Mn2CoPt3Ni6 (C2/m)

Mn2CoPt3Ni6 was modelled from MnPtNi2 (P4/mmm) by replacing 33.3% of the Mn by Co in an ordered pattern.

Method
The geometry is from r2SCAN (our DFT code, 500 eV cutoff) under symmetry constraints. Values from the hybrid HSE06 (our DFT code) and PBEsol (our DFT code) follow a separate relaxation.

Computing times, on virtual CPUs of a shared AMD EPYC server
Method | k-points | One run
r2SCAN (our DFT code) | 7×7×5 | 2.4 min on 2 CPUs
PBEsol (our DFT code) | 7×7×5 | 78 s on 2 CPUs
r2SCAN (our DFT code, second run) | 7×7×5 | 2.2 min on 2 CPUs
rMS-RPBEl (VASP) | 7×7×5 | not given
HSE06 (our DFT code) | 7×7×5 | 2.8 min on 16 CPUs
PBEsol+DMFT (w2dynamics) | 8×8×6 | not given
One run is the wall time to compute the 12-atom cell from scratch, at fixed geometry with those k-points, plus any analysis of its bands, orbitals and charges, which differs between methods. DMFT's k-points and times are for primitive cells, which can have fewer atoms, and one run covers its bands and all the iterations of its loop.

r2SCAN tends to overstate a metal's moments. The formation energy's elemental references include antiferromagnetic fcc Mn. HSE06 tends to make a metal's bands too wide and its moments too large, so a GGA is often nearer to measurement. Bulk Mn2CoPt3Ni6 was computed with parallel spins. At its relaxed geometry under PBEsol, the lower of two antiparallel starts ends about 20 meV per magnetic atom higher, and no other order was tried.

Structure
data_Mn2CoPt3Ni6
_symmetry_space_group_name_H-M 'C2/m'
_symmetry_Int_Tables_number 12
_cell_length_a 8.987
_cell_length_b 5.214
_cell_length_c 6.357
_cell_angle_alpha 90
_cell_angle_beta 90.47
_cell_angle_gamma 90
loop_
_atom_site_label
_atom_site_fract_x
_atom_site_fract_y
_atom_site_fract_z
Co1 0 0 0
Mn1 0.3355 0 0.3377
Ni1 0.25 0.25 0
Ni2 0.0846 0.246 0.3286
Pt1 0.1644 0 0.6702
Pt2 0 0.5 0

Properties
Property | r2SCAN | HSE06 | PBEsol
Formation energy (eV/atom) | −0.278 | −0.426 | −0.144
Spin moment per atom (μB) | 1.29 | 1.40 | 1.11
Volume per atom (Å³) | 12.41 | 12.99 | 12.01
Bulk modulus (GPa) | n/a | n/a | 223

It has no band gap in r2SCAN. It has none in HSE06 either. Dynamical mean-field theory (PBEsol+DMFT in w2dynamics; U = 7.3 eV and J = 0.88 eV on Co d; U = 6 eV and J = 0.76 eV on Mn d; U = 8.5 eV and J = 0.93 eV on Ni d) describes the paramagnet at 600 K. Such results depend on U and J. The paramagnet is a metal whose carriers scatter off the localised d electrons of Mn, so no mass enhancement is given. It has unscreened d moments of up to 3.7 μB.

Stability
At 0 K, r2SCAN finds no imaginary vibration at the zone centre.